Relaxed structures: Cu3Al5

The amount of Ga in Cu3Al5 was varied, by putting it in place of one Al atom (site 3 of 4) in cells of 32, 16 and 8 atoms. In each cell the atoms and the lattice relaxed.

Ga substituting for Al (site 3 of 4) in Cu3Al5 (Pmm2), 5% Ga, relaxed in PBE (VASP):
{"group": "Fmm2", "cell": {"a": 11.185, "b": 15.295, "c": 10.817}, "sites": [["Al", "4a", 0, 0, 0.4969], ["Al", "4a", 0, 0, 0.7549], ["Al", "4a", 0, 0, 0.9992], ["Al", "8b", 0.25, 0.25, 0.4858], ["Al", "8c", 0, 0.2491, 0.0003], ["Al", "8c", 0, 0.2496, 0.2563], ["Al", "8d", 0.2496, 0, 0.9857], ["Al", "16e", 0.1273, 0.1252, 0.6291], ["Al", "16e", 0.129, 0.1247, 0.1308], ["Cu", "8b", 0.25, 0.25, 0.2435], ["Cu", "8d", 0.2445, 0, 0.7431], ["Cu", "16e", 0.1231, 0.1251, 0.8777], ["Cu", "16e", 0.1255, 0.1264, 0.3786], ["Ga", "4a", 0, 0, 0.2549]]}

Ga substituting for Al (site 3 of 4) in Cu3Al5 (Pmm2), 10% Ga, relaxed in PBE (VASP):
{"group": "Fmm2", "cell": {"a": 7.626, "b": 11.091, "c": 10.949}, "sites": [["Al", "4a", 0, 0, 0.002], ["Al", "4a", 0, 0, 0.2446], ["Al", "4a", 0, 0, 0.503], ["Al", "8c", 0, 0.2498, 0.5139], ["Al", "16e", 0.2495, 0.1277, 0.8699], ["Cu", "8c", 0, 0.2457, 0.256], ["Cu", "16e", 0.2477, 0.1248, 0.1216], ["Ga", "4a", 0, 0, 0.7447]]}

Ga substituting for Al (site 3 of 4) in Cu3Al5 (Pmm2), 20% Ga, relaxed in PBE (VASP) (doubtful):
8
Lattice="0 0 -3.7954 -5.3697 0 0 0 5.7031 0" pbc="T T T"
Al -4.086 1.386 -1.898
Cu -1.4 1.401 -1.898
Al -4.086 4.317 -1.898
Cu -1.4 4.302 -1.898
Cu -5.3 0 0
Al -2.553 0 0
Al -2.629 2.852 0
Ga -0.026 2.852 0
